Relaxed structures: Pb7HgTe8

In Pb7HgTe8, one Te atom in 16 (site 1 of 5) was replaced by Se, Sb or Bi. All runs used one cell of 32 atoms, in which the atoms and the lattice relaxed.

Pb7HgTe8 (Pmmm), relaxed in r2SCAN:
{"group": "Pmmm", "cell": {"a": 4.585, "b": 6.507, "c": 18.284}, "sites": [["Hg", "1g", 0, 0.5, 0.5], ["Pb", "1e", 0, 0.5, 0], ["Pb", "2r", 0, 0.5, 0.2551], ["Pb", "2s", 0.5, 0, 0.1266], ["Pb", "2s", 0.5, 0, 0.3783], ["Te", "1a", 0, 0, 0], ["Te", "1c", 0, 0, 0.5], ["Te", "2q", 0, 0, 0.2514], ["Te", "2t", 0.5, 0.5, 0.1278], ["Te", "2t", 0.5, 0.5, 0.3847]]}

Pb7HgTe8 (Pmmm), relaxed in r2SCAN+rVV10:
{"group": "Pmmm", "cell": {"a": 4.554, "b": 6.46, "c": 18.152}, "sites": [["Hg", "1g", 0, 0.5, 0.5], ["Pb", "1e", 0, 0.5, 0], ["Pb", "2r", 0, 0.5, 0.2554], ["Pb", "2s", 0.5, 0, 0.1265], ["Pb", "2s", 0.5, 0, 0.3781], ["Te", "1a", 0, 0, 0], ["Te", "1c", 0, 0, 0.5], ["Te", "2q", 0, 0, 0.2514], ["Te", "2t", 0.5, 0.5, 0.1278], ["Te", "2t", 0.5, 0.5, 0.3849]]}

Se substituting for Te (site 1 of 5) in Pb7HgTe8 (Pmmm), 1 in 16, relaxed in r2SCAN:
{"group": "Fmmm", "cell": {"a": 9.138, "b": 12.969, "c": 36.436}, "sites": [["Hg", "8c", 0, 0.25, 0.25], ["Pb", "8h", 0, 0.2429, 0], ["Pb", "16m", 0, 0.2493, 0.3726], ["Pb", "16n", 0.2432, 0, 0.061], ["Pb", "16n", 0.2479, 0, 0.3115], ["Se", "4a", 0, 0, 0], ["Te", "4b", 0, 0, 0.5], ["Te", "8i", 0, 0, 0.1255], ["Te", "8i", 0, 0, 0.2496], ["Te", "8i", 0, 0, 0.3766], ["Te", "16j", 0.25, 0.25, 0.0636], ["Te", "16j", 0.25, 0.25, 0.1921]]}

Se substituting for Te (site 1 of 5) in Pb7HgTe8 (Pmmm), 1 in 16, relaxed in PBEsol:
{"group": "Fmmm", "cell": {"a": 9.015, "b": 12.785, "c": 35.909}, "sites": [["Hg", "8c", 0, 0.25, 0.25], ["Pb", "8h", 0, 0.2434, 0], ["Pb", "16m", 0, 0.2495, 0.3724], ["Pb", "16n", 0.2423, 0, 0.0609], ["Pb", "16n", 0.2468, 0, 0.3118], ["Se", "4a", 0, 0, 0], ["Te", "4b", 0, 0, 0.5], ["Te", "8i", 0, 0, 0.1257], ["Te", "8i", 0, 0, 0.2494], ["Te", "8i", 0, 0, 0.3769], ["Te", "16j", 0.25, 0.25, 0.0637], ["Te", "16j", 0.25, 0.25, 0.1926]]}

Se substituting for Te (site 1 of 5) in Pb7HgTe8 (Pmmm), 1 in 16, relaxed in r2SCAN+rVV10:
{"group": "Fmmm", "cell": {"a": 9.076, "b": 12.878, "c": 36.174}, "sites": [["Hg", "8c", 0, 0.25, 0.25], ["Pb", "8h", 0, 0.2431, 0], ["Pb", "16m", 0, 0.2494, 0.3725], ["Pb", "16n", 0.2429, 0, 0.061], ["Pb", "16n", 0.2474, 0, 0.3116], ["Se", "4a", 0, 0, 0], ["Te", "4b", 0, 0, 0.5], ["Te", "8i", 0, 0, 0.1256], ["Te", "8i", 0, 0, 0.2495], ["Te", "8i", 0, 0, 0.3767], ["Te", "16j", 0.25, 0.25, 0.0637], ["Te", "16j", 0.25, 0.25, 0.1923]]}

Sb substituting for Te (site 1 of 5) in Pb7HgTe8 (Pmmm), 1 in 16, relaxed in r2SCAN:
{"group": "Fmmm", "cell": {"a": 9.128, "b": 12.957, "c": 36.587}, "sites": [["Hg", "8c", 0, 0.25, 0.25], ["Pb", "8h", 0, 0.245, 0], ["Pb", "16m", 0, 0.2492, 0.3726], ["Pb", "16n", 0.2437, 0, 0.0611], ["Pb", "16n", 0.2474, 0, 0.3117], ["Sb", "4a", 0, 0, 0], ["Te", "4b", 0, 0, 0.5], ["Te", "8i", 0, 0, 0.1258], ["Te", "8i", 0, 0, 0.2498], ["Te", "8i", 0, 0, 0.3745], ["Te", "16j", 0.25, 0.25, 0.0641], ["Te", "16j", 0.25, 0.25, 0.1923]]}

Sb substituting for Te (site 1 of 5) in Pb7HgTe8 (Pmmm), 1 in 16, relaxed in PBEsol:
{"group": "Fmmm", "cell": {"a": 9.014, "b": 12.767, "c": 36.041}, "sites": [["Hg", "8c", 0, 0.25, 0.25], ["Pb", "8h", 0, 0.2456, 0], ["Pb", "16m", 0, 0.2493, 0.3724], ["Pb", "16n", 0.2446, 0, 0.0613], ["Pb", "16n", 0.2478, 0, 0.3119], ["Sb", "4a", 0, 0, 0], ["Te", "4b", 0, 0, 0.5], ["Te", "8i", 0, 0, 0.1257], ["Te", "8i", 0, 0, 0.2497], ["Te", "8i", 0, 0, 0.3749], ["Te", "16j", 0.25, 0.25, 0.0643], ["Te", "16j", 0.25, 0.25, 0.1927]]}

Sb substituting for Te (site 1 of 5) in Pb7HgTe8 (Pmmm), 1 in 16, relaxed in r2SCAN+rVV10:
{"group": "Fmmm", "cell": {"a": 9.057, "b": 12.873, "c": 36.332}, "sites": [["Hg", "8c", 0, 0.25, 0.25], ["Pb", "8h", 0, 0.2449, 0], ["Pb", "16m", 0, 0.2492, 0.3725], ["Pb", "16n", 0.2442, 0, 0.0612], ["Pb", "16n", 0.248, 0, 0.3117], ["Sb", "4a", 0, 0, 0], ["Te", "4b", 0, 0, 0.5], ["Te", "8i", 0, 0, 0.1258], ["Te", "8i", 0, 0, 0.2497], ["Te", "8i", 0, 0, 0.3746], ["Te", "16j", 0.25, 0.25, 0.0641], ["Te", "16j", 0.25, 0.25, 0.1925]]}

Bi substituting for Te (site 1 of 5) in Pb7HgTe8 (Pmmm), 1 in 16, relaxed in r2SCAN:
{"group": "Fmmm", "cell": {"a": 9.137, "b": 12.988, "c": 36.624}, "sites": [["Bi", "4a", 0, 0, 0], ["Hg", "8c", 0, 0.25, 0.25], ["Pb", "8h", 0, 0.2484, 0], ["Pb", "16m", 0, 0.2499, 0.3726], ["Pb", "16n", 0.247, 0, 0.0624], ["Pb", "16n", 0.2488, 0, 0.3112], ["Te", "4b", 0, 0, 0.5], ["Te", "8i", 0, 0, 0.126], ["Te", "8i", 0, 0, 0.2498], ["Te", "8i", 0, 0, 0.3741], ["Te", "16j", 0.25, 0.25, 0.0642], ["Te", "16j", 0.25, 0.25, 0.1923]]}

Bi substituting for Te (site 1 of 5) in Pb7HgTe8 (Pmmm), 1 in 16, relaxed in PBEsol:
{"group": "Fmmm", "cell": {"a": 9.043, "b": 12.793, "c": 36.028}, "sites": [["Bi", "4a", 0, 0, 0], ["Hg", "8c", 0, 0.25, 0.25], ["Pb", "8h", 0, 0.2487, 0], ["Pb", "16m", 0, 0.2498, 0.3723], ["Pb", "16n", 0.2478, 0, 0.0625], ["Pb", "16n", 0.2492, 0, 0.3115], ["Te", "4b", 0, 0, 0.5], ["Te", "8i", 0, 0, 0.1259], ["Te", "8i", 0, 0, 0.2498], ["Te", "8i", 0, 0, 0.3743], ["Te", "16j", 0.25, 0.25, 0.0644], ["Te", "16j", 0.25, 0.25, 0.1927]]}

Bi substituting for Te (site 1 of 5) in Pb7HgTe8 (Pmmm), 1 in 16, relaxed in r2SCAN+rVV10:
{"group": "Fmmm", "cell": {"a": 9.086, "b": 12.896, "c": 36.315}, "sites": [["Bi", "4a", 0, 0, 0], ["Hg", "8c", 0, 0.25, 0.25], ["Pb", "8h", 0, 0.2485, 0], ["Pb", "16m", 0, 0.2498, 0.3725], ["Pb", "16n", 0.2473, 0, 0.0625], ["Pb", "16n", 0.249, 0, 0.3113], ["Te", "4b", 0, 0, 0.5], ["Te", "8i", 0, 0, 0.1261], ["Te", "8i", 0, 0, 0.2498], ["Te", "8i", 0, 0, 0.3743], ["Te", "16j", 0.25, 0.25, 0.0643], ["Te", "16j", 0.25, 0.25, 0.1924]]}
